Relaxed structures: Sc6Si2C

Films of Sc6Si2C with (111) faces were cut to different thicknesses. Each has the bulk's composition, and bare surfaces. Indices refer to the conventional cell of the ordered crystal (Fm-3m). The in-plane lattice was held at the bulk's, and all atoms relaxed.

The (111) surface of Sc6Si2C (Fm-3m), 5.0 Å film, relaxed in r2SCAN:
9
Lattice="6.1944 0 0 -3.0972 5.3645 0 0 0 15.5032" pbc="T T F"
Sc 3.097 0.023 6.427
Sc 1.569 2.671 6.427
Sc 4.626 2.671 6.427
Si 0 0 6.746
C 3.097 1.788 7.752
Si 0 3.576 8.758
Sc 1.569 0.906 9.076
Sc 4.626 0.906 9.076
Sc 3.097 3.553 9.076

The (111) surface of Sc6Si2C (Fm-3m), 5.0 Å film, relaxed in PBEsol:
9
Lattice="6.1309 0 0 -3.0655 5.3095 0 0 0 15.5032" pbc="T T F"
Sc 3.065 0.023 6.442
Sc 1.553 2.643 6.442
Sc 4.578 2.643 6.442
Si 0 0 6.762
C 3.065 1.77 7.752
Si 0 3.54 8.741
Sc 1.553 0.896 9.061
Sc 4.578 0.896 9.061
Sc 3.065 3.517 9.061

The (111) surface of Sc6Si2C (Fm-3m), 10.0 Å film, relaxed in r2SCAN:
18
Lattice="6.1944 0 0 -3.0972 5.3645 0 0 0 20.5095" pbc="T T F"
Sc 3.097 0.015 6.383
Sc 1.562 2.675 6.383
Sc 4.633 2.675 6.383
Si 0 0 6.655
C 3.097 1.788 7.709
Si 0 3.576 8.947
Sc 1.561 0.901 8.96
Sc 4.633 0.901 8.96
Sc 3.097 3.562 8.96
Sc 0 1.802 11.549
Sc -1.536 4.463 11.549
Sc 1.536 4.463 11.549
Si 3.097 1.788 11.563
C 0 3.576 12.801
Si 0 0 13.855
Sc -1.536 2.69 14.127
Sc 1.536 2.69 14.127
Sc 0 5.35 14.127

The (111) surface of Sc6Si2C (Fm-3m), 10.0 Å film, relaxed in PBEsol:
18
Lattice="6.1309 0 0 -3.0655 5.3095 0 0 0 20.5095" pbc="T T F"
Sc 3.065 0.007 6.45
Sc 1.539 2.651 6.45
Sc 4.592 2.651 6.45
Si 0 0 6.665
C 3.065 1.77 7.734
Si 0 3.54 8.946
Sc 1.545 0.892 8.989
Sc 4.586 0.892 8.989
Sc 3.065 3.525 8.989
Sc 0 1.784 11.52
Sc -1.52 4.417 11.52
Sc 1.52 4.417 11.52
Si 3.065 1.77 11.564
C 0 3.54 12.776
Si 0 0 13.845
Sc -1.527 2.658 14.059
Sc 1.527 2.658 14.059
Sc 0 5.302 14.059

The (111) surface of Sc6Si2C (Fm-3m), 15.0 Å film, relaxed in r2SCAN:
27
Lattice="6.1944 0 0 -3.0972 5.3645 0 0 0 25.5158" pbc="T T F"
Sc 3.097 0.015 6.36
Sc 1.562 2.675 6.36
Sc 4.633 2.675 6.36
Si 0 0 6.626
C 3.097 1.788 7.684
Sc 1.562 0.902 8.94
Sc 4.632 0.902 8.94
Si 0 3.576 8.93
Sc 3.097 3.561 8.94
Sc 0 1.798 11.511
Si 3.097 1.788 11.506
Sc -1.54 4.465 11.511
Sc 1.54 4.465 11.511
C 0 3.576 12.758
Si 0 0 14.01
Sc -1.54 2.687 14.005
Sc 1.54 2.687 14.005
Sc 0 5.354 14.005
Sc 1.535 0.886 16.575
Sc 4.659 0.886 16.575
Si 0 3.576 16.586
Sc 3.097 3.592 16.575
C 0 0 17.832
Si 3.097 1.788 18.89
Sc 0 1.773 19.156
Sc -1.562 4.478 19.156
Sc 1.562 4.478 19.156

The (111) surface of Sc6Si2C (Fm-3m), 15.0 Å film, relaxed in PBEsol:
27
Lattice="6.1309 0 0 -3.0655 5.3095 0 0 0 25.5158" pbc="T T F"
Sc 3.065 0.007 6.454
Sc 1.539 2.651 6.454
Sc 4.592 2.651 6.454
Si 0 0 6.666
C 3.065 1.77 7.736
Sc 1.546 0.893 8.996
Sc 4.585 0.893 8.996
Si 0 3.54 8.951
Sc 3.065 3.524 8.996
Sc 0 1.776 11.522
Si 3.065 1.77 11.515
Sc -1.527 4.421 11.522
Sc 1.527 4.421 11.522
C 0 3.54 12.758
Si 0 0 14.001
Sc -1.527 2.658 13.994
Sc 1.527 2.658 13.994
Sc 0 5.303 13.994
Sc 1.52 0.877 16.52
Sc 4.611 0.877 16.52
Sc 3.065 3.555 16.52
Si 0 3.54 16.565
C 0 0 17.78
Si 3.065 1.77 18.849
Sc 0 1.763 19.062
Sc -1.539 4.428 19.062
Sc 1.539 4.428 19.062

The (111) surface of Sc6Si2C (Fm-3m), 20.0 Å film, relaxed in r2SCAN:
36
Lattice="6.1944 0 0 -3.0972 5.3645 0 0 0 30.5221" pbc="T T F"
Sc 3.097 0.015 6.331
Sc 1.562 2.675 6.331
Sc 4.633 2.675 6.331
Si 0 0 6.601
C 3.097 1.788 7.655
Sc 1.562 0.902 8.913
Sc 4.632 0.902 8.913
Si 0 3.576 8.903
Sc 3.097 3.56 8.913
Sc 0 1.799 11.484
Si 3.097 1.788 11.474
Sc -1.539 4.465 11.484
Sc 1.539 4.465 11.484
C 0 3.576 12.731
Si 0 0 13.991
Sc -1.537 2.689 13.986
Sc 1.537 2.689 13.986
Sc 0 5.351 13.986
Sc 1.537 0.887 16.536
Sc 4.657 0.887 16.536
Si 0 3.576 16.531
Sc 3.097 3.59 16.536
C 0 0 17.791
Sc 0 1.777 19.038
Si 3.097 1.788 19.048
Sc -1.558 4.476 19.038
Sc 1.558 4.476 19.038
Si 0 0 21.619
Sc 3.097 0.016 21.609
Sc 1.562 2.674 21.609
Sc 4.632 2.674 21.609
C 3.097 1.788 22.867
Si 0 3.576 23.921
Sc 1.562 0.902 24.191
Sc 4.633 0.902 24.191
Sc 3.097 3.561 24.191

The (111) surface of Sc6Si2C (Fm-3m), 20.0 Å film, relaxed in PBEsol:
36
Lattice="6.1309 0 0 -3.0655 5.3095 0 0 0 30.5221" pbc="T T F"
Sc 3.065 0.007 6.451
Sc 1.539 2.651 6.451
Sc 4.592 2.651 6.451
Si 0 0 6.666
C 3.065 1.77 7.733
Si 0 3.54 8.949
Sc 1.546 0.893 8.994
Sc 4.585 0.893 8.994
Sc 3.065 3.524 8.994
Sc 0 1.778 11.519
Si 3.065 1.77 11.511
Sc -1.526 4.421 11.519
Sc 1.526 4.421 11.519
C 0 3.54 12.756
Si 0 0 14.007
Sc -1.525 2.659 14.001
Sc 1.525 2.659 14.001
Sc 0 5.3 14.001
Sc 1.525 0.88 16.521
Sc 4.606 0.88 16.521
Si 0 3.54 16.515
Sc 3.065 3.549 16.521
C 0 0 17.766
Sc 0 1.762 19.003
Si 3.065 1.77 19.011
Sc -1.539 4.428 19.003
Sc 1.539 4.428 19.003
Sc 3.065 0.015 21.528
Sc 1.546 2.647 21.528
Sc 4.585 2.647 21.528
Si 0 0 21.573
C 3.065 1.77 22.789
Si 0 3.54 23.856
Sc 1.539 0.888 24.071
Sc 4.592 0.888 24.071
Sc 3.065 3.533 24.071
